Relaxed structures: Zr2Rh

In Zr2Rh, one Rh atom in 8 was replaced by Ni, Pd or Au. All runs used one cell of 24 atoms, in which the atoms and the lattice relaxed.

Ni substituting for Rh in Zr2Rh (I4/mcm), 1 in 8, relaxed in r2SCAN:
{"group": "I422", "cell": {"a": 9.185, "c": 11.171}, "sites": [["Ni", "2a", 0, 0, 0], ["Rh", "2b", 0, 0, 0.5], ["Rh", "4c", 0, 0.5, 0], ["Rh", "4d", 0, 0.5, 0.25], ["Rh", "4e", 0, 0, 0.2445], ["Zr", "16k", 0.084, 0.2477, 0.8773], ["Zr", "16k", 0.0845, 0.2508, 0.375]]}

Ni substituting for Rh in Zr2Rh (I4/mcm), 1 in 8, relaxed in PBEsol:
{"group": "I422", "cell": {"a": 9.126, "c": 10.952}, "sites": [["Ni", "2a", 0, 0, 0], ["Rh", "2b", 0, 0, 0.5], ["Rh", "4c", 0, 0.5, 0], ["Rh", "4d", 0, 0.5, 0.25], ["Rh", "4e", 0, 0, 0.2447], ["Zr", "16k", 0.0861, 0.2477, 0.8771], ["Zr", "16k", 0.0872, 0.2507, 0.375]]}
